Crystal record: LuZrNO2 (Pmma)

This crystal was built from LaZrNO2 (Pmma; itself made from LaTiNO2 by substitution) by replacing La by Lu.

How was it computed?
Structure relaxed by r2SCAN in the program VASP. Also run on that structure: the hybrid HSE06@PBE (GPAW). Relaxed separately: PBEsol (VASP) and the machine-learned potential MACE-MPA-0.

Computing times, on virtual CPUs of a shared server
Method | k-points | One run
r2SCAN (VASP) | 6×8×6 | not given
r2SCAN (GPAW) | 6×8×6 | 13 min on 8 CPUs
PBEsol (VASP) | 6×8×6 | not given
rSCAN (VASP) | 6×8×6 | not given
HSE06@PBE (GPAW) | 3×4×3 | 5 min on 4 CPUs
MACE-MPA-0 | n/a | under 1 s on 1 CPU
One run is the wall time to compute the 10-atom cell from scratch, at fixed geometry with those k-points, plus any analysis of its bands, orbitals and charges, which differs between methods.

A machine-learned potential finds that this structure, once disturbed, distorts and gains at least 456 meV per atom.

Where are the atoms?
The crystal is orthorhombic (Pmma). Its primitive cell in POSCAR format:
LuZrNO2
1.0
5.9721 0 0
0 3.8357 0
0 0 6.0391
N O Zr Lu
2 4 2 2
Direct
0 0.5 0.5
0.5 0.5 0.5
0 0.5 0
0.5 0.5 0
0.75 0 0.8341
0.25 0 0.1659
0.25 0.5 0.2764
0.75 0.5 0.7236
0.25 0 0.8144
0.75 0 0.1856

Lu has 5 O at 2.12 to 2.68 Å; Zr has 2 N at 2.01 and 4 O at 2.03 to 2.24 Å.

What does the calculation predict?
Property | Method and value
Band gap (eV) | r2SCAN gives 1.44, HSE06@PBE gives 1.96, PBEsol gives 0.91
Formation energy (eV/atom) | r2SCAN gives −2.622, PBEsol gives −2.416, MACE-MPA-0 gives −2.367
Volume per atom (Å³) | r2SCAN gives 13.83, PBEsol gives 13.62, MACE-MPA-0 gives 14.14
Harmonic-mean electron mass (m_e) | r2SCAN gives 0.403, PBEsol gives 0.291
Harmonic-mean hole mass (m_e) | r2SCAN gives 0.54, PBEsol gives 0.51

In r2SCAN the gap is indirect; the valence edge is mainly N p; the conduction edge is mainly Lu d and Zr d.

What is known of its stability?
At 0 K, MACE-MPA-0 finds it unstable, with imaginary vibration at the zone centre (down to 339i cm⁻¹).